Relaxed structures: RuIr

Films of RuIr with (11-20) faces were cut to different thicknesses. Each has the bulk's composition, and bare surfaces. Indices refer to the conventional cell of the ordered crystal (R-3m). On the cubic axes of the simpler crystal in which Ru and Ir aren't told apart, (11-20) is of the type {110}. The in-plane lattice was held at the bulk's, and all atoms relaxed.

The (11-20) surface of RuIr (R-3m), 4.0 Å film, relaxed in r2SCAN (VASP):
6
Lattice="4.6807 0.0012 0 -1.5582 4.4086 0 0 0 15.6858" pbc="T T F"
Ru 2.34 0.001 6.62
Ir -0.779 2.204 6.605
Ir 0 0 7.843
Ru 1.561 2.205 7.843
Ru 2.34 0.001 9.065
Ir -0.779 2.204 9.081

The (11-20) surface of RuIr (R-3m), 5.4 Å film, relaxed in r2SCAN (VASP):
8
Lattice="4.6807 0.0012 0 -1.5582 4.4086 0 0 0 17.0286" pbc="T T F"
Ru 2.34 0.001 6.678
Ir -0.779 2.204 6.667
Ir 0 0 7.654
Ru 1.561 2.205 7.734
Ru 2.34 0.001 9.295
Ir -0.779 2.204 9.375
Ir 0 0 10.361
Ru 1.561 2.205 10.351

The (11-20) surface of RuIr (R-3m), 6.7 Å film, relaxed in r2SCAN (VASP):
10
Lattice="4.6807 0.0012 0 -1.5582 4.4086 0 0 0 18.3715" pbc="T T F"
Ru 2.34 0.001 6.622
Ir -0.779 2.204 6.621
Ir 0 0 7.746
Ru 1.561 2.205 7.78
Ru 2.34 0.001 9.186
Ir -0.779 2.204 9.186
Ir 0 0 10.626
Ru 1.561 2.205 10.591
Ru 2.34 0.001 11.749
Ir -0.779 2.204 11.75

The (11-20) surface of RuIr (R-3m), 8.1 Å film, relaxed in r2SCAN (VASP):
12
Lattice="4.6807 0.0012 0 -1.5582 4.4086 0 0 0 19.7144" pbc="T T F"
Ru 2.34 0.001 6.644
Ir -0.779 2.204 6.598
Ir 0 0 7.828
Ru 1.561 2.205 7.78
Ru 2.34 0.001 9.199
Ir -0.779 2.204 9.168
Ir 0 0 10.547
Ru 1.561 2.205 10.515
Ru 2.34 0.001 11.934
Ir -0.779 2.204 11.886
Ir 0 0 13.117
Ru 1.561 2.205 13.071
